Computed properties of HfWSi (Fmmm)

The starting structure is that of Ta2Si (I4/mcm), with Ta replaced by equal parts of Hf and W in one ordered arrangement.

Method
We optimised the atoms and lattice with plane-wave r2SCAN, keeping the symmetry. For comparison we relaxed it with the hybrid HSE06.

Computing times, on virtual CPUs of a shared AMD EPYC server
Method | k-points | One run
r2SCAN | 10×10×10 | 1.9 min on 1 CPU
r2SCAN+SOC | 10×10×10 | 2.4 min on 2 CPUs
HSE06 | 8×8×8 | 56 s on 6 CPUs
One run is the wall time to compute the 6-atom cell from scratch, at fixed geometry with those k-points, plus any analysis of its bands, orbitals and charges, which differs between methods.

The plasma energy is the unscreened one, from the bands' slopes on the Fermi surface, which was sampled on a fine grid of its own, and not on the k-mesh. It is not the plasmon's energy, which is shifted by transitions between bands. Among metals that have been measured, Drude fits to optical data mostly come within 10% of such values for simple and noble metals. They are up to about 40% lower for transition metals and their compounds, and lower still for strongly correlated ones. The mean over directions is a root mean square. Spin-orbit coupling can matter with Hf and W: in tests on metals with 5d elements, it lowered the plasma energy by 5% typically and 17% at most. The resistivity is only the part that phonons cause in a perfect, ordered crystal, by the Boltzmann equation with harmonic phonons and no thermal expansion. In tests, half of 74 compounds measured 1.1 to 2 times r2SCAN's value, or 1.2 to 2.1 times PBEsol's, in part from their defects. A quarter measured more, carbides often several times as much, and a few about a third less than was computed. Spin-orbit coupling is left out, and can matter with Hf or W: in tests with Ta, W, Re, Ir and Pt, leaving it out put the resistivity 4 to 36% low. The mean over directions is the inverse of the mean conductivity, and is near a polycrystal's value. HSE06 tends to make a metal's bands too wide and its moments too large, so a GGA is often nearer to measurement.

Structure
The crystal is orthorhombic (Fmmm). Its primitive cell in POSCAR format:
HfWSi
1.0
0 4.2354 4.4622
2.5439 0 4.4622
2.5439 4.2354 0
Si Hf W
2 2 2
Direct
0.25 0.25 0.25
0.75 0.75 0.75
0.3367 0.6633 0.3367
0.6633 0.3367 0.6633
0.159 0.159 0.841
0.841 0.841 0.159

Stability
At 0 K, r2SCAN finds no imaginary vibration in a supercell of 162 atoms.

Properties
Method | Formation energy (eV/atom) | Volume per atom (Å³) | Resistivity from phonons at 300 K (mean over directions), in μΩ cm | Drude plasma energy (mean over directions), in eV
r2SCAN | −0.433 | 16.03 | 47.2 | 3.91
HSE06 | −0.419 | 16.03 | n/a | n/a

It has no band gap in r2SCAN, and the states at the Fermi level are mainly W d and Hf d. It has none in HSE06 either.